Relaxed structures: In2TeSe

In In2TeSe, every In atom was replaced by Al or Ga. Each began in the structure of In2TeSe, and the atoms and the lattice relaxed within its symmetry.

In2TeSe (P63mc), relaxed in r2SCAN+D4 (VASP):
{"group": "P6_3mc", "cell": {"a": 4.18, "c": 17.527}, "sites": [["In", "2b", "1/3", "2/3", 0.1742], ["In", "2b", "1/3", "2/3", 0.3332], ["Se", "2b", "1/3", "2/3", 0.9009], ["Te", "2b", "1/3", "2/3", 0.5916]]}

In2TeSe (P63mc), relaxed in vdW-DF-C09 (SIESTA):
{"group": "P6_3mc", "cell": {"a": 4.184, "c": 17.163}, "sites": [["In", "2b", "1/3", "2/3", 0.1723], ["In", "2b", "1/3", "2/3", 0.3348], ["Se", "2b", "1/3", "2/3", 0.9069], ["Te", "2b", "1/3", "2/3", 0.5859]]}

Al2TeSe (P63mc), relaxed in r2SCAN+D4 (VASP):
{"group": "P6_3mc", "cell": {"a": 3.916, "c": 17.037}, "sites": [["Al", "2b", "1/3", "2/3", 0.1789], ["Al", "2b", "1/3", "2/3", 0.3293], ["Se", "2b", "1/3", "2/3", 0.8916], ["Te", "2b", "1/3", "2/3", 0.6002]]}

Al2TeSe (P63mc), relaxed in vdW-DF-C09 (SIESTA):
{"group": "P6_3mc", "cell": {"a": 3.929, "c": 16.77}, "sites": [["Al", "2b", "1/3", "2/3", 0.1771], ["Al", "2b", "1/3", "2/3", 0.3308], ["Se", "2b", "1/3", "2/3", 0.8973], ["Te", "2b", "1/3", "2/3", 0.5948]]}

Ga2TeSe (P63mc), relaxed in r2SCAN+D4 (VASP):
{"group": "P6_3mc", "cell": {"a": 3.926, "c": 16.523}, "sites": [["Ga", "2b", "1/3", "2/3", 0.18], ["Ga", "2b", "1/3", "2/3", 0.327], ["Se", "2b", "1/3", "2/3", 0.8927], ["Te", "2b", "1/3", "2/3", 0.6003]]}

Ga2TeSe (P63mc), relaxed in vdW-DF-C09 (SIESTA):
{"group": "P6_3mc", "cell": {"a": 3.953, "c": 16.368}, "sites": [["Ga", "2b", "1/3", "2/3", 0.1786], ["Ga", "2b", "1/3", "2/3", 0.3282], ["Se", "2b", "1/3", "2/3", 0.8973], ["Te", "2b", "1/3", "2/3", 0.5959]]}
